Relaxed structures: PbSnTe2

One point defect at a time was put into PbSnTe2: Pb vacancy; Sn-on-Pb antisite. The perfect cell has 32 atoms. Its lattice was held, and the atoms relaxed.

PbSnTe2 (P-1), relaxed in PBE:
{"group": "P-1", "cell": {"a": 4.588, "b": 7.947, "c": 7.956, "alpha": 99.69, "beta": 90.0, "gamma": 106.78}, "sites": [["Pb", "2i", 0.3731, 0.7452, 0.6246], ["Sn", "2i", 0.1232, 0.2454, 0.8748], ["Te", "1b", 0, 0, 0.5], ["Te", "1d", 0.5, 0, 0], ["Te", "2i", 0.2526, 0.5053, 0.2396]]}

A neutral Pb vacancy in PbSnTe2 (P-1), 32-atom cell, relaxed in PBE:
31
Lattice="6.2181 -2.294 7.8261 7.6087 6.8821 -0.007 -1.3906 9.1761 7.8331" pbc="T T T"
Te 3.551 4.62 1.894
Pb 1.427 2.301 2.923
Te -0.662 4.605 3.927
Te 6.902 6.894 3.875
Pb 4.825 0.006 4.845
Pb 4.916 4.463 4.816
Pb 4.841 9.175 5.048
Te 10.282 4.577 5.941
Te 2.717 2.266 5.971
Te 2.712 6.905 5.973
Sn 8.251 2.253 6.739
Sn 0.675 9.13 6.773
Sn 8.254 6.94 6.938
Sn 8.177 11.457 6.894
Te 6.217 0.008 7.839
Te 6.216 13.715 7.818
Te 6.233 4.608 7.851
Te 6.259 9.216 7.86
Sn 4.113 11.459 8.666
Sn 4.148 2.293 8.813
Sn 11.676 4.745 8.845
Sn 4.109 6.766 8.815
Te 9.737 6.914 9.682
Te 2.103 9.171 9.712
Te 9.773 11.496 9.665
Pb 7.64 4.609 10.767
Pb 7.603 13.75 10.755
Te 5.516 6.876 11.756
Te 5.574 11.435 11.782
Pb 11.079 11.55 12.673
Te 8.874 9.14 13.823

A neutral Sn-on-Pb antisite in PbSnTe2 (P-1), 32-atom cell, relaxed in PBE:
32
Lattice="6.2181 -2.294 7.8261 7.6087 6.8821 -0.007 -1.3906 9.1761 7.8331" pbc="T T T"
Te 3.527 4.592 1.871
Pb 1.397 2.281 2.938
Te -0.681 4.595 3.93
Te 6.928 6.889 3.921
Pb 4.799 0.004 4.88
Pb 4.804 4.571 4.883
Pb 4.802 9.167 4.903
Te 2.721 2.302 5.958
Te 10.329 4.6 5.95
Te 2.733 6.878 5.959
Sn 8.249 2.292 6.83
Sn 8.247 6.878 6.85
Sn 0.648 9.179 6.838
Sn 8.242 11.46 6.853
Te 6.234 0.005 7.823
Te 6.234 4.596 7.828
Te 6.228 13.786 7.825
Te 6.247 9.179 7.877
Sn 4.148 2.275 8.811
Sn 11.751 4.59 8.798
Sn 4.148 6.851 8.811
Sn 4.144 11.466 8.78
Te 9.719 6.921 9.736
Te 2.136 9.187 9.699
Te 9.714 11.448 9.721
Pb 7.619 4.573 10.767
Sn 7.6 9.162 10.759
Pb 7.615 13.755 10.757
Te 5.577 6.925 11.729
Te 5.565 11.445 11.72
Pb 11.014 11.479 12.705
Te 8.933 9.192 13.734
